Monoclinic BaPdSeS from first principles

BaPdSeS was built from BaPdS2 (Cmcm) by replacing 50% of the S by Se in an ordered pattern.

Method
We optimised the atoms and lattice with plane-wave r2SCAN in VASP, keeping the symmetry. We then ran G0W0@r2SCAN (VASP) on the result. For comparison we relaxed it with PBEsol (VASP).

Computing times, on virtual CPUs of a shared Intel Xeon server
Method | k-points | One run
r2SCAN (VASP) | 4×4×4 | not given
r2SCAN (GPAW) | 4×4×4 | 2 min on 8 CPUs
PBEsol (VASP) | 4×4×4 | not given
MS2 (GPAW) | 4×4×4 | 4.3 min on 4 CPUs
HSE06 (VASP) | 2×2×3 | not given
ωB97X (VASP) | 2×2×3 | not given
G0W0@r2SCAN (VASP) | 3×3×3 | not given
evGW0@PBEsol (VASP) | 2×2×2 | not given
One run is the wall time to compute the 8-atom cell from scratch, at fixed geometry with those k-points, plus any analysis of its bands, orbitals and charges, which differs between methods.

The G0W0@r2SCAN gap is rough, as its basis and k-mesh aren't fully converged. The formation energy's elemental references include the S8 molecule.

Structure
data_BaPdSeS
_symmetry_space_group_name_H-M 'P21/m'
_symmetry_Int_Tables_number 11
_cell_length_a 6.391
_cell_length_b 5.733
_cell_length_c 6.544
_cell_angle_alpha 90
_cell_angle_beta 114.76
_cell_angle_gamma 90
loop_
_atom_site_label
_atom_site_fract_x
_atom_site_fract_y
_atom_site_fract_z
S1 0.1399 0.25 0.3172
Se1 0.3518 0.75 0.1401
Pd1 0 0 0
Ba1 0.6618 0.25 0.3621

Stability
At 0 K, PBEsol finds no imaginary vibration at the zone centre. Its r2SCAN energy of mixing from BaPdS2 and BaPdSe2 in the Cmcm structure is +4 meV/atom.

Properties
Band gap (eV): r2SCAN gives 0.40, G0W0@r2SCAN gives 0.91, PBEsol gives 0.18
Formation energy (eV/atom): r2SCAN gives −1.406, PBEsol gives −1.233
Volume per atom (Å³): r2SCAN gives 27.22, PBEsol gives 25.95
Bulk modulus (GPa): r2SCAN gives 40, PBEsol gives 41

In r2SCAN the gap is nearly direct; the valence edge is mainly Pd d; the conduction edge is mainly Pd d and S p. The self-consistent evGW0@PBEsol in the program VASP gives a band gap of 0.85 eV. ωB97X typically makes a semiconductor's gap 4.2 eV too wide. The hybrid ωB97X in the program VASP disagrees on the band gap, giving 5.55 eV. The hybrid HSE06 in the program VASP disagrees on the band gap, giving 1.26 eV.